Monoclinic BiCrTiO5 from first principles

The starting structure is that of PbBiVO5 (C2/m), with V replaced by Cr, and Pb replaced by Ti.

VASP relaxed the atoms and the lattice in PBE+U, with PBE PAW potentials (O, Ti_pv, Cr_pv, Bi), a 520 eV cutoff, Gaussian smearing of 0.05 eV, U = 3.7 eV on Cr d and 4×4×4 k-points along the computed cell's own vectors. r2SCAN was run once at that geometry, with no U, from the same starting spins. Its potential for Cr has the 3p shell in the core. The spins are collinear and spin–orbit coupling is left out, so no moment has an orbital part. An atom's moment is the part within a sphere round it, so the atoms' moments needn't add up to the cell's. In a test, such moments on V to Ni lay typically 0.2 to 0.4 μB from measured ordered moments. In a test, a search of spin orders like the one below ended with antiparallel spins for three in four known antiferromagnets, and with parallel ones for seven in eight ferromagnets.

Computing times, on virtual CPUs of a shared Intel Xeon server
Method | k-points | Work | Runs | Total CPU time
PBE+U (VASP) | 4×4×4 | 1 cell of 16 atoms, relaxed | 5 | 72 min
r2SCAN (VASP) | 4×4×4 | 1 cell of 16 atoms, fixed geometry | 1 | 41 min
A total includes any relaxation, mostly from another method's geometry, and further runs for band edges, spin states, other properties or references, whose cells and meshes can differ.

A machine-learned potential finds that the relaxed structure, once disturbed, distorts and gains about 144 meV per atom or more. The atoms moved far, or the cell changed much in shape, as it relaxed. So its bonds may not be those of the starting structure. The PBE+U formation energy is against the pure elements, each relaxed by the same method but with no U on Cr. It includes the fitted corrections of Wang et al. (2021) that the Materials Project uses: −0.687 eV for each O and −1.999 eV for each Cr. In a test on known compounds, such values lay typically 0.05 eV per atom from measured enthalpies, and over 0.18 in one case of ten. It doesn't show whether the crystal is stable against other compounds.

Net spin moment of the 16-atom cell: PBE+U gives 0.00 μB, r2SCAN gives 0.00 μB
Formation energy: PBE+U gives −2.359 eV/atom
Volume: PBE+U gives 15.22 Å³ per atom

In PBE+U the state given has antiparallel spins that cancel, and a gap at the computed k-points. Its spins started with sizes of 4 μB on Cr. The crystal was first relaxed from a start with parallel spins, and one other pattern of signs was then tried at that geometry. That lay 2 meV per atom of Cr below the first state, so it was relaxed in its turn and is the one given. The first had parallel spins, with a net moment of 6.00 μB for this cell. So small a difference leaves the true order open. The relaxation kept the symmetry of the atoms and their starting spins. Any distortions of under 0.02 Å were then averaged out.

The crystal is monoclinic (C2/m). Its 16-atom cell in POSCAR format:
BiCrTiO5
1.0
6.0202 -3.4379 0.6233
6.0202 3.4379 0.6233
-1.7604 0 5.7016
O Ti Cr Bi
10 2 2 2
Direct
0.1854 0.8146 0
0.8146 0.1854 0
0.3987 0.3987 0.5903
0.6013 0.6013 0.4097
0.9902 0.3452 0.7761
0.6548 0.0098 0.2239
0.2081 0.2081 0.2735
0.7919 0.7919 0.7265
0.3452 0.9902 0.7761
0.0098 0.6548 0.2239
0.886 0.886 0.0118
0.114 0.114 0.9882
0.7617 0.7617 0.3965
0.2383 0.2383 0.6035
0.5985 0.5985 0.7677
0.4015 0.4015 0.2323

Spin moments in μB, in the same order of atoms:
PBE+U: 0.00 0.00 0.03 −0.03 0.04 −0.04 0.02 −0.02 0.04 −0.04 0.04 −0.04 2.93 −2.93 0.02 −0.02
r2SCAN: 0.00 0.00 0.02 −0.02 0.02 −0.02 0.01 −0.01 0.02 −0.02 0.05 −0.05 2.83 −2.82 0.02 −0.02